Magnetic moments of Gd6Ru2Ga (Immm)

The starting structure is that of Tm6Co2Ga (Immm), with Tm replaced by Gd, and Co replaced by Ru.

Method
VASP relaxed the atoms and the lattice in PBE+U, with PBE PAW potentials (Ga_d, Ru_pv, Gd), a 520 eV cutoff, Gaussian smearing of 0.1 eV, U = 6 eV on Gd f and 4×4×4 k-points along the computed cell's own vectors. The spins are collinear and spin–orbit coupling is left out, so no moment has an orbital part. An atom's moment is the part within a sphere round it, so the atoms' moments needn't add up to the cell's. In a test, a search of spin orders like the one below ended with antiparallel spins for three in four known antiferromagnets, and with parallel ones for seven in eight ferromagnets.

Computing times, on virtual CPUs of a shared Intel Xeon server
Method | k-points | Work | Runs | Total CPU time
PBE+U (VASP) | 4×4×4 | 1 cell of 18 atoms, relaxed | 5 | 120 h
A total includes any relaxation, mostly from another method's geometry, and further runs for band edges, spin states, other properties or references, whose cells and meshes can differ.

The PBE+U formation energy is against the pure elements, each relaxed by the same method, and has no fitted corrections. In a test on known compounds, such values lay typically 0.05 eV per atom from measured enthalpies, and over 0.18 in one case of ten. It doesn't show whether the crystal is stable against other compounds.

Results
Net spin moment of the 18-atom cell: PBE+U gives 88.08 μB
Formation energy: PBE+U gives −0.296 eV/atom
Volume: PBE+U gives 26.23 Å³ per atom

In PBE+U the state given has parallel spins, and no gap or one of under 0.1 eV. Its spins started with sizes of 7 μB on Gd. The crystal was first relaxed from a start with parallel spins, and one other pattern of signs was then tried at that geometry. The first state is the one given. The other had antiparallel spins that don't cancel, with a net moment of 0.42 μB for this cell, and lay 14 meV per atom of Gd above it. An order that wasn't tried may lie lower. The relaxation kept the symmetry of the atoms and their starting spins. Any distortions of under 0.02 Å were then averaged out.

Structure
The crystal is orthorhombic, Immm (No. 71), with a = 9.457 Å, b = 9.531 Å, c = 10.475 Å. These and the sites are of the conventional cell, and the computed one has 18 atoms.

Element | Site | Position | Spin moment in PBE+U (μB)
Ga | 2d | 0, 1/2, 0 | −0.05
Ga | 2b | 1/2, 0, 0 | −0.04
Ru | 4i | 0, 0, 0.3747 | −0.22
Ru | 4g | 0, 0.1779, 0 | −0.29
Gd | 8l | 0, 0.3048, 0.2407 | 7.01
Gd | 8n | 0.2825, 0.3181, 0 | 6.96
Gd | 8m | 0.1866, 0, 0.1700 | 6.99